Crystal record: Cu2OSe (I-42d)

Cu2OSe was built from Cd2OSe (I-42d) by replacing Cd by Cu.

Structure relaxed by r2SCAN in our DFT code. Relaxed separately: the hybrid HSE06 (our DFT code), PBEsol (our DFT code) and the machine-learned potential PET-OMat-S.

Computing times, on virtual CPUs of a shared AMD EPYC server
Method | k-points | One run
r2SCAN (our DFT code) | 9×9×9 | 1.7 min on 1 CPU
PBEsol (our DFT code) | 9×9×9 | 71 s on 1 CPU
mTASK (VASP) | 9×9×9 | not given
r2SCAN (our DFT code, second run) | 9×9×9 | 98 s on 2 CPUs
HSE06 (our DFT code) | 9×9×9 | 52 s on 16 CPUs
PET-OMat-S | n/a | under 1 s on 1 CPU
PBEsol+DMFT (w2dynamics) | 8×8×8 | not given
One run is the wall time to compute the 8-atom cell from scratch, at fixed geometry with those k-points, plus any analysis of its bands, orbitals and charges, which differs between methods. DMFT's k-points and times are for primitive cells, which can have fewer atoms, and one run covers its bands and all the iterations of its loop.

HSE06 tends to make a metal's bands too wide and its moments too large, so a GGA is often nearer to measurement. The density of states is a broadened average over interpolated bands, and can be 20% or more from the value at the Fermi level itself.

Property | r2SCAN | HSE06 | PBEsol | PET-OMat-S
Formation energy (eV/atom) | −0.329 | −0.096 | −0.259 | n/a
Volume per atom (Å³) | 14.98 | 15.15 | 14.70 | 15.43
Density of states at E_F (states/eV per atom) | 0.89 | 0.57 | 0.87 | n/a
Highest phonon at Γ (cm⁻¹) | 459 | 435 | 471 | 441

It has no band gap in r2SCAN, and the states at the Fermi level are mainly Cu d and Se p. It has none in HSE06 either. Dynamical mean-field theory (PBEsol+DMFT in w2dynamics; U = 9.4 eV and J = 0.98 eV on Cu d; a static U of 8 eV on O p and 3 eV on Se p) describes the paramagnet at 600 K. Such results depend on U and J, and some true Mott insulators stay metals. The paramagnet is a Fermi liquid. It has a mass enhancement of 1.0 and no large unscreened d moment.

At 0 K, r2SCAN finds no imaginary vibration at the zone centre, though PBEsol finds a vibration that is very soft or unstable.

The crystal is tetragonal, I-42d (No. 122), with a = 4.870 Å, c = 10.107 Å. Its sites are O 4a (0, 0, 0); Se 4b (0, 0, 1/2); Cu 8d (1/4, 0.331, 0.3750).